Relaxed structures: TiNiSi4

In TiNiSi4, every Ti atom was replaced by Zr, Hf or Ta. Each began in the structure of TiNiSi4, and the atoms and the lattice relaxed within its symmetry.

ZrNiSi4 (R-3m), relaxed in PBE (VASP):
{"group": "R-3m", "cell": {"a": 3.706, "c": 23.997}, "sites": [["Ni", "3b", 0, 0, 0.5], ["Si", "6c", 0, 0, 0.1218], ["Si", "6c", 0, 0, 0.4046], ["Zr", "3a", 0, 0, 0]]}

HfNiSi4 (R-3m), relaxed in PBE (VASP):
{"group": "R-3m", "cell": {"a": 3.701, "c": 23.796}, "sites": [["Hf", "3a", 0, 0, 0], ["Ni", "3b", 0, 0, 0.5], ["Si", "6c", 0, 0, 0.1213], ["Si", "6c", 0, 0, 0.4037]]}

ZrNiSi4 (R-3m), held on the lattice of TiNiSi4, relaxed in PBE (VASP):
{"group": "R-3m", "cell": {"a": 3.672, "c": 22.915}, "sites": [["Ni", "3b", 0, 0, 0.5], ["Si", "6c", 0, 0, 0.1234], ["Si", "6c", 0, 0, 0.4033], ["Zr", "3a", 0, 0, 0]]}
